Relaxed structures: YPdZn4

In YPdZn4, one Pd atom in 4 was replaced by Fe or Cu. All runs used one cell of 24 atoms, in which the atoms and the lattice relaxed.

YPdZn4 (F-43m), relaxed in r2SCAN:
{"group": "F-43m", "cell": {"a": 7.292}, "sites": [["Pd", "4c", 0.25, 0.25, 0.25], ["Y", "4a", 0, 0, 0], ["Zn", "16e", 0.124, 0.124, 0.624]]}

YPdZn4 (F-43m), relaxed in PBEsol:
{"group": "F-43m", "cell": {"a": 7.236}, "sites": [["Pd", "4c", 0.25, 0.25, 0.25], ["Y", "4a", 0, 0, 0], ["Zn", "16e", 0.1241, 0.1241, 0.6241]]}

YPdZn4 (F-43m), relaxed in HSE06:
{"group": "F-43m", "cell": {"a": 7.366}, "sites": [["Pd", "4c", 0.25, 0.25, 0.25], ["Y", "4a", 0, 0, 0], ["Zn", "16e", 0.124, 0.124, 0.624]]}

YPdZn4 (F-43m), relaxed in HSE12s:
{"group": "F-43m", "cell": {"a": 7.392}, "sites": [["Pd", "4c", 0.25, 0.25, 0.25], ["Y", "4a", 0, 0, 0], ["Zn", "16e", 0.1239, 0.1239, 0.6239]]}

Fe substituting for Pd in YPdZn4 (F-43m), 1 in 4, spin-polarized, relaxed in r2SCAN:
{"group": "P-43m", "cell": {"a": 7.272}, "sites": [["Fe", "1a", 0, 0, 0], ["Pd", "3c", 0, 0.5, 0.5], ["Y", "4e", 0.2502, 0.2502, 0.7498], ["Zn", "4e", 0.372, 0.372, 0.372], ["Zn", "12i", 0.1229, 0.1229, 0.3689]]}

Fe substituting for Pd in YPdZn4 (F-43m), 1 in 4, spin-polarized, relaxed in PBEsol:
{"group": "P-43m", "cell": {"a": 7.198}, "sites": [["Fe", "1a", 0, 0, 0], ["Pd", "3c", 0, 0.5, 0.5], ["Y", "4e", 0.2495, 0.2495, 0.7505], ["Zn", "4e", 0.3728, 0.3728, 0.3728], ["Zn", "12i", 0.1234, 0.1234, 0.3695]]}

Fe substituting for Pd in YPdZn4 (F-43m), 1 in 4, spin-polarized, relaxed in HSE06:
{"group": "P-43m", "cell": {"a": 7.352}, "sites": [["Fe", "1a", 0, 0, 0], ["Pd", "3c", 0, 0.5, 0.5], ["Y", "4e", 0.2506, 0.2506, 0.7494], ["Zn", "4e", 0.3715, 0.3715, 0.3715], ["Zn", "12i", 0.1225, 0.1225, 0.3686]]}

Fe substituting for Pd in YPdZn4 (F-43m), 1 in 4, spin-polarized, relaxed in HSE12s:
{"group": "P-43m", "cell": {"a": 7.386}, "sites": [["Fe", "1a", 0, 0, 0], ["Pd", "3c", 0, 0.5, 0.5], ["Y", "4e", 0.2514, 0.2514, 0.7486], ["Zn", "4e", 0.3714, 0.3714, 0.3714], ["Zn", "12i", 0.1226, 0.1226, 0.3688]]}

Cu substituting for Pd in YPdZn4 (F-43m), 1 in 4, relaxed in r2SCAN:
{"group": "P-43m", "cell": {"a": 7.295}, "sites": [["Cu", "1a", 0, 0, 0], ["Pd", "3c", 0, 0.5, 0.5], ["Y", "4e", 0.248, 0.248, 0.752], ["Zn", "4e", 0.3735, 0.3735, 0.3735], ["Zn", "12i", 0.1252, 0.1252, 0.3734]]}

Cu substituting for Pd in YPdZn4 (F-43m), 1 in 4, relaxed in PBEsol:
{"group": "P-43m", "cell": {"a": 7.239}, "sites": [["Cu", "1a", 0, 0, 0], ["Pd", "3c", 0, 0.5, 0.5], ["Y", "4e", 0.2476, 0.2476, 0.7524], ["Zn", "4e", 0.3737, 0.3737, 0.3737], ["Zn", "12i", 0.1253, 0.1253, 0.3736]]}

Cu substituting for Pd in YPdZn4 (F-43m), 1 in 4, relaxed in HSE06:
{"group": "P-43m", "cell": {"a": 7.376}, "sites": [["Cu", "1a", 0, 0, 0], ["Pd", "3c", 0, 0.5, 0.5], ["Y", "4e", 0.2482, 0.2482, 0.7518], ["Zn", "4e", 0.3731, 0.3731, 0.3731], ["Zn", "12i", 0.1251, 0.1251, 0.3735]]}

Cu substituting for Pd in YPdZn4 (F-43m), 1 in 4, relaxed in HSE12s:
{"group": "P-43m", "cell": {"a": 7.406}, "sites": [["Cu", "1a", 0, 0, 0], ["Pd", "3c", 0, 0.5, 0.5], ["Y", "4e", 0.2488, 0.2488, 0.7512], ["Zn", "4e", 0.3731, 0.3731, 0.3731], ["Zn", "12i", 0.1252, 0.1252, 0.3737]]}
